Crystal record: ScNb2VB4 (Amm2)

The starting structure is that of HfTaB2 (Amm2), with Ta replaced by Nb and Hf replaced by equal parts of Sc and V in one ordered arrangement.

How was it computed?
The DFT code relaxed the cell in PBE, with the DFT code's soft PAW datasets, plane waves to 420 eV, Gaussian smearing of 0.1 eV. A copy was also relaxed with the machine-learned potential MACE-MPA-0.

Computing times, on virtual CPUs of a shared Intel Xeon (Granite Rapids) server
Method | k-points | One run
PBE | 6×12×12 | 2.2 min on 1 CPU
r2SCAN | 6×12×12 | 2.2 min on 2 CPUs
MACE-MPA-0 | n/a | under 1 s on 1 CPU
One run is the wall time to compute the 8-atom cell from scratch, at fixed geometry with those k-points, plus any analysis of its bands, orbitals and charges, which differs between methods.

The density of states is a broadened average over interpolated bands, and can be 20% or more from the value at the Fermi level itself.

Where are the atoms?
The crystal is orthorhombic (Amm2). Its primitive cell in JSON:
{"lattice_angstrom": [[6.2177, 0.0, 0.0], [0.0, 1.6536, 4.3599], [0.0, -1.6536, 4.3599]], "species": ["B", "B", "B", "B", "Sc", "V", "Nb", "Nb"], "fractional": [[0.5, 0.5574, 0.5574], [0.2416, 0.4445, 0.4445], [0.0, 0.5568, 0.5568], [0.7584, 0.4445, 0.4445], [0.5, 0.8527, 0.8527], [0.0, 0.8609, 0.8609], [0.2439, 0.1463, 0.1463], [0.7561, 0.1463, 0.1463]]}

What is known of its stability?
At 0 K, PBE finds no imaginary vibration at the zone centre.

What does the calculation predict?
Property | Method and value
Formation energy (eV/atom) | PBE gives −0.659, MACE-MPA-0 gives −0.679
Volume per atom (Å³) | PBE gives 11.21, MACE-MPA-0 gives 11.08
Bulk modulus (GPa) | PBE gives 218, MACE-MPA-0 gives 248
Density of states at E_F (states/eV per atom) | PBE gives 0.47

It has no band gap in PBE, and the states at the Fermi level are mainly Nb d, V d and Sc d.